Relaxed structures: CsPbBr3

One point defect at a time was put into CsPbBr3: Br vacancy (6-fold site); Pb vacancy. The perfect cell has 30 atoms. Its lattice was held, and the atoms relaxed.

A neutral Br vacancy (6-fold site) in CsPbBr3 (I4/mcm), 30-atom cell, relaxed in LDA (GPAW):
{"group": "I422", "cell": {"a": 7.931, "c": 35.282}, "sites": [["Br", "2b", 0, 0, 0.5], ["Br", "4e", 0, 0, 0.1619], ["Br", "4e", 0, 0, 0.3319], ["Br", "8j", 0.1776, 0.3224, 0.75], ["Br", "16k", 0.1793, 0.3197, 0.0815], ["Cs", "4c", 0, 0.5, 0], ["Cs", "8f", 0, 0.5, 0.1662], ["Pb", "4e", 0, 0, 0.0789], ["Pb", "4e", 0, 0, 0.2477], ["Pb", "4e", 0, 0, 0.4159]]}

A neutral Pb vacancy in CsPbBr3 (I4/mcm), 30-atom cell, relaxed in LDA (GPAW):
{"group": "I4/m", "cell": {"a": 7.931, "c": 35.282}, "sites": [["Br", "4e", 0, 0, 0.083], ["Br", "4e", 0, 0, 0.2529], ["Br", "4e", 0, 0, 0.4201], ["Br", "8h", 0.2439, 0.2467, 0.5], ["Br", "16i", 0.1748, 0.6768, 0.3361], ["Cs", "4d", 0, 0.5, 0.25], ["Cs", "8g", 0, 0.5, 0.0731], ["Pb", "2b", 0, 0, 0.5], ["Pb", "4e", 0, 0, 0.1612], ["Pb", "4e", 0, 0, 0.334]]}
